Relaxed structures: In2Ga2As3Sb

One point defect at a time was put into In2Ga2As3Sb: Ga-on-As antisite (next to 4 In); As-on-Ga antisite (next to 4 As); In vacancy (next to 1 As and 3 Sb). The perfect cell has 32 atoms. Its lattice was held, and the atoms relaxed.

A neutral Ga-on-As antisite (next to 4 In) in In2Ga2As3Sb (P3m1), 32-atom cell, relaxed in rev-vdW-DF2 (VASP):
{"group": "P3m1", "cell": {"a": 8.513, "c": 14.166}, "sites": [["As", "1a", 0, 0, 0.4317], ["As", "1b", "1/3", "2/3", 0.1982], ["As", "3d", 0.0026, 0.5013, 0.4304], ["As", "3d", 0.3356, 0.1678, 0.2045], ["As", "3d", 0.5027, 0.0053, 0.9469], ["Ga", "1a", 0, 0, 0.2548], ["Ga", "1a", 0, 0, 0.94], ["Ga", "1b", "1/3", "2/3", 0.485], ["Ga", "3d", 0.0026, 0.5013, 0.2539], ["Ga", "3d", 0.3355, 0.1678, 0.4797], ["In", "1a", 0, 0, 0.7611], ["In", "1b", "1/3", "2/3", 0.0083], ["In", "3d", 0.3237, 0.1618, 0.017], ["In", "3d", 0.5021, 0.0042, 0.7612], ["Sb", "1b", "1/3", "2/3", 0.6749], ["Sb", "3d", 0.3321, 0.166, 0.6684]]}

A neutral As-on-Ga antisite (next to 4 As) in In2Ga2As3Sb (P3m1), 32-atom cell, relaxed in rev-vdW-DF2 (VASP):
{"group": "P3m1", "cell": {"a": 8.513, "c": 14.166}, "sites": [["As", "1a", 0, 0, 0.2473], ["As", "1a", 0, 0, 0.4295], ["As", "1a", 0, 0, 0.9517], ["As", "1b", "1/3", "2/3", 0.2017], ["As", "3d", 0.0006, 0.5003, 0.9439], ["As", "3d", 0.0012, 0.5006, 0.4323], ["As", "3d", 0.3527, 0.1763, 0.202], ["Ga", "1b", "1/3", "2/3", 0.4856], ["Ga", "3d", 0.0017, 0.5008, 0.2561], ["Ga", "3d", 0.335, 0.1675, 0.481], ["In", "1a", 0, 0, 0.7653], ["In", "1b", "1/3", "2/3", 0.0126], ["In", "3d", 0.3382, 0.1691, 0.0137], ["In", "3d", 0.5016, 0.0031, 0.7573], ["Sb", "1b", "1/3", "2/3", 0.6739], ["Sb", "3d", 0.3278, 0.1639, 0.6711]]}

A neutral In vacancy (next to 1 As and 3 Sb) in In2Ga2As3Sb (P3m1), 32-atom cell, spin-polarized, relaxed in rev-vdW-DF2 (VASP):
{"group": "P3m1", "cell": {"a": 8.513, "c": 14.166}, "sites": [["As", "1a", 0, 0, 0.4291], ["As", "1a", 0, 0, 0.9155], ["As", "1b", "1/3", "2/3", 0.198], ["As", "3d", 0.3325, 0.1662, 0.1998], ["As", "3d", 0.5012, 0.0024, 0.434], ["As", "3d", 0.5038, 0.0076, 0.945], ["Ga", "1a", 0, 0, 0.254], ["Ga", "1b", "1/3", "2/3", 0.4837], ["Ga", "3d", 0.0005, 0.5002, 0.2553], ["Ga", "3d", 0.3286, 0.1643, 0.4911], ["In", "1b", "1/3", "2/3", 0.006], ["In", "3d", 0.3111, 0.1556, 0.0104], ["In", "3d", 0.5101, 0.0201, 0.7572], ["Sb", "1b", "1/3", "2/3", 0.6742], ["Sb", "3d", 0.2629, 0.1315, 0.6806]]}
